Relaxed structures: Ta2VPd9

One point defect at a time was put into Ta2VPd9: Pd vacancy (site 2 of 4); Ta vacancy; N interstitial. The perfect cell has 24 atoms. Its lattice was held, and the atoms relaxed.

A neutral Pd vacancy (site 2 of 4) in Ta2VPd9 (P4/mmm), 24-atom cell, spin-polarized, not the ground state, relaxed in r2SCAN:
{"group": "Fmmm", "cell": {"a": 7.87, "b": 7.87, "c": 23.514}, "sites": [["Pd", "4b", 0, 0, 0.5], ["Pd", "8c", 0, 0.25, 0.25], ["Pd", "8e", 0.25, 0.25, 0], ["Pd", "8i", 0, 0, 0.1646], ["Pd", "8i", 0, 0, 0.3373], ["Pd", "16j", 0.25, 0.25, 0.164], ["Pd", "16m", 0, 0.2423, 0.0803], ["Ta", "16n", 0.2476, 0, 0.0853], ["V", "8d", 0.25, 0, 0.25]]}

A neutral Pd vacancy (site 2 of 4) in Ta2VPd9 (P4/mmm), 24-atom cell, spin-polarized, not the ground state, relaxed in PBEsol:
{"group": "Fmmm", "cell": {"a": 7.803, "b": 7.803, "c": 23.358}, "sites": [["Pd", "4b", 0, 0, 0.5], ["Pd", "8c", 0, 0.25, 0.25], ["Pd", "8e", 0.25, 0.25, 0], ["Pd", "8i", 0, 0, 0.1649], ["Pd", "8i", 0, 0, 0.3365], ["Pd", "16j", 0.25, 0.25, 0.1649], ["Pd", "16m", 0, 0.2443, 0.0814], ["Ta", "16n", 0.2468, 0, 0.0844], ["V", "8d", 0.25, 0, 0.25]]}

A neutral Ta vacancy in Ta2VPd9 (P4/mmm), 24-atom cell, spin-polarized, not the ground state, relaxed in r2SCAN:
{"group": "I4mm", "cell": {"a": 5.565, "c": 23.514}, "sites": [["Pd", "4b", 0, 0.5, 0.1675], ["Pd", "4b", 0, 0.5, 0.333], ["Pd", "4b", 0, 0.5, 0.4994], ["Pd", "8c", 0.2488, 0.2488, 0.5839], ["Pd", "8c", 0.2495, 0.2495, 0.7505], ["Pd", "8c", 0.2497, 0.2497, 0.4149], ["Ta", "2a", 0, 0, 0.3347], ["Ta", "2a", 0, 0, 0.6633], ["Ta", "2a", 0, 0, 0.8298], ["V", "2a", 0, 0, 0.0013], ["V", "2a", 0, 0, 0.5101]]}

A neutral Ta vacancy in Ta2VPd9 (P4/mmm), 24-atom cell, spin-polarized, not the ground state, relaxed in PBEsol:
{"group": "I4mm", "cell": {"a": 5.517, "c": 23.358}, "sites": [["Pd", "4b", 0, 0.5, 0.1668], ["Pd", "4b", 0, 0.5, 0.3338], ["Pd", "4b", 0, 0.5, 0.4997], ["Pd", "8c", 0.2492, 0.2492, 0.5827], ["Pd", "8c", 0.2498, 0.2498, 0.9165], ["Pd", "8c", 0.2499, 0.2499, 0.2504], ["Ta", "2a", 0, 0, 0.3342], ["Ta", "2a", 0, 0, 0.664], ["Ta", "2a", 0, 0, 0.8299], ["V", "2a", 0, 0, 0.002], ["V", "2a", 0, 0, 0.508]]}

A neutral N interstitial in Ta2VPd9 (P4/mmm), 24-atom cell, spin-polarized, not the ground state, relaxed in r2SCAN:
{"group": "Fmmm", "cell": {"a": 7.87, "b": 7.87, "c": 23.514}, "sites": [["N", "4b", 0, 0, 0.5], ["Pd", "8f", 0.25, 0.25, 0.25], ["Pd", "8h", 0, 0.2173, 0], ["Pd", "8i", 0, 0, 0.0887], ["Pd", "8i", 0, 0, 0.251], ["Pd", "8i", 0, 0, 0.4069], ["Pd", "16j", 0.25, 0.25, 0.0867], ["Pd", "16m", 0, 0.2465, 0.17], ["Ta", "16n", 0.2466, 0, 0.1647], ["V", "8g", 0.2367, 0, 0.5]]}

A neutral N interstitial in Ta2VPd9 (P4/mmm), 24-atom cell, spin-polarized, not the ground state, relaxed in PBEsol:
{"group": "Fmmm", "cell": {"a": 7.803, "b": 7.803, "c": 23.358}, "sites": [["N", "4b", 0, 0, 0.5], ["Pd", "8f", 0.25, 0.25, 0.25], ["Pd", "8h", 0, 0.2201, 0], ["Pd", "8i", 0, 0, 0.0877], ["Pd", "8i", 0, 0, 0.2509], ["Pd", "8i", 0, 0, 0.408], ["Pd", "16j", 0.25, 0.25, 0.0858], ["Pd", "16m", 0, 0.2471, 0.1695], ["Ta", "16n", 0.2469, 0, 0.1647], ["V", "8g", 0.2386, 0, 0.5]]}
